Crystal record: Mg2As2O7 (P-1)

This crystal was modelled from Mg2V2O7 (P-1) by replacing V by As.

How was it computed?
VASP relaxed the cell in PBEsol, with PBE PAW potentials (O, Mg, As), a 520 eV cutoff, Gaussian smearing of 0.02 eV. That geometry also served for the hybrid HSE06 (VASP). A copy was also relaxed with the machine-learned potential SevenNet-0+D3(BJ).

Computing times, on virtual CPUs of a shared Intel Xeon server
Method | k-points | One run
PBEsol (VASP) | 5×4×2 | 4.4 min on 1 CPU
r2SCAN (VASP) | 5×4×2 | 4.1 min on 2 CPUs
DSH (VASP) | 3×3×1 | 6.9 min on 4 CPUs
HSE06 (VASP) | 3×3×1 | 5.8 min on 4 CPUs
HSE06+BSE (VASP) | 5×4×2 | 20 min on 16 CPUs
SevenNet-0+D3(BJ) | n/a | under 1 s on 1 CPU
One run is the wall time to compute the 22-atom cell from scratch, at fixed geometry with those k-points, plus any analysis of its bands, orbitals and charges, which differs between methods. One run of DSH (VASP) leaves out the run for its permittivity. The time of a method with +BSE in its name includes its semilocal bands and screening, but not the run whose gap it borrows.

Where are the atoms?
The crystal is triclinic, P-1 (No. 2), with a = 4.822 Å, b = 5.424 Å, c = 10.699 Å, α = 103.2°, β = 100.2°, γ = 98.3°. Its sites are O 2i (0.158, 0.442, 0.7881), 2i (0.201, 0.077, 0.9398), 2i (0.208, 0.057, 0.4411), 2i (0.262, 0.609, 0.5382), 2i (0.284, 0.600, 0.0532), 2i (0.295, 0.310, 0.2448), 2i (0.407, 0.087, 0.7045); Mg 2i (0.007, 0.291, 0.0873), 2i (0.059, 0.291, 0.5855); As 2i (0.627, 0.733, 0.1392), 2i (0.443, 0.183, 0.3608).

What does the calculation predict?
Band gap (eV): PBEsol gives 3.06, HSE06 gives 5.04
Formation energy (eV/atom): PBEsol gives −1.935
Volume per atom (Å³): PBEsol gives 11.96, SevenNet-0+D3(BJ) gives 12.06
Bulk modulus (GPa): SevenNet-0+D3(BJ) gives 93

In PBEsol the gap is indirect; the valence edge is mainly O p; the conduction edge is mainly O p, O s and As s. The hybrid DSH in the program VASP disagrees on the band gap, giving 7.08 eV. Excitons were added by the Bethe-Salpeter equation (HSE06+BSE, in VASP), on r2SCAN bands moved rigidly to the gap of HSE06. In tests, such excitons' binding energies lay 10 to 90% above those of published calculations. The ions are held still. In a polar crystal their screening weakens the real binding, at times severalfold if it is well under 1 eV. The equation's k-mesh and limited bands can put its refractive index 5% off, or 10% near the absorption edge. HSE06's gap is often 1 to 3 eV too narrow in a wide-gap crystal, and about 1 eV in a thin film, which puts the excitons too low by as much, and an index up to 15% too high. In HSE06+BSE, the lowest direct exciton's binding energy is 1.14 eV, the lowest bright exciton's energy is 4.01 eV and the mean refractive index at 589 nm is 1.82. The binding energy counts from the smallest direct gap, and that exciton is bright.

What has been measured?
A sample of this composition has been made, with a cell that fits C2/m (Calvo et al., 1970).

What is known of its stability?
At 0 K, SevenNet-0+D3(BJ) finds no imaginary vibration at the zone centre.